Relaxed structures: Ta2Se3

In Ta2Se3, a fraction x of the Se atoms was replaced by Te. Every composition used one cell of 10 atoms with 6 of these sites, and the atoms and the lattice relaxed.

Ta2Se3 (P21/m), relaxed in PBEsol (VASP):
{"group": "P2_1/m", "cell": {"a": 6.511, "b": 3.36, "c": 9.13, "beta": 103.82}, "sites": [["Se", "2e", 0.0218, 0.25, 0.3429], ["Se", "2e", 0.2768, 0.25, 0.9852], ["Se", "2e", 0.4789, 0.25, 0.7077], ["Ta", "2e", 0.1124, 0.75, 0.1352], ["Ta", "2e", 0.3168, 0.75, 0.5017]]}

Ta2Te2Se (Pm), relaxed in PBEsol (VASP) (doubtful):
{"group": "Pm", "cell": {"a": 7.454, "b": 3.453, "c": 10.07, "beta": 109.71}, "sites": [["Se", "1b", 0.2556, 0.5, 0.0052], ["Se", "1b", 0.7631, 0.5, 0.6921], ["Ta", "1a", 0.8695, 0, 0.5351], ["Ta", "1a", 0.9994, 0, 0.8759], ["Ta", "1b", 0.1302, 0.5, 0.4714], ["Ta", "1b", 0.9978, 0.5, 0.1213], ["Te", "1a", 0.2491, 0, 0.7011], ["Te", "1a", 0.2751, 0, 0.3132], ["Te", "1a", 0.7069, 0, 0.9817], ["Te", "1b", 0.7533, 0.5, 0.303]]}

Ta2Te2Se (Pm), relaxed in r2SCAN (VASP):
{"group": "Pm", "cell": {"a": 7.751, "b": 3.508, "c": 10.212, "beta": 107.62}, "sites": [["Se", "1b", 0.2393, 0.5, 0.9956], ["Se", "1b", 0.7788, 0.5, 0.6975], ["Ta", "1a", 0.8831, 0, 0.542], ["Ta", "1a", 0.9974, 0, 0.8785], ["Ta", "1b", 0.1265, 0.5, 0.4685], ["Ta", "1b", 0.9927, 0.5, 0.1167], ["Te", "1a", 0.2476, 0, 0.6908], ["Te", "1a", 0.2552, 0, 0.3032], ["Te", "1a", 0.716, 0, 0.9892], ["Te", "1b", 0.7634, 0.5, 0.3181]]}

Ta2Te3 (P21/m), relaxed in r2SCAN (VASP):
{"group": "P2_1/m", "cell": {"a": 7.964, "b": 3.587, "c": 10.337, "beta": 110.0}, "sites": [["Ta", "2e", 0.0018, 0.25, 0.8802], ["Ta", "2e", 0.1219, 0.75, 0.472], ["Te", "2e", 0.2335, 0.25, 0.6942], ["Te", "2e", 0.2507, 0.25, 0.3163], ["Te", "2e", 0.2709, 0.75, 0.0132]]}
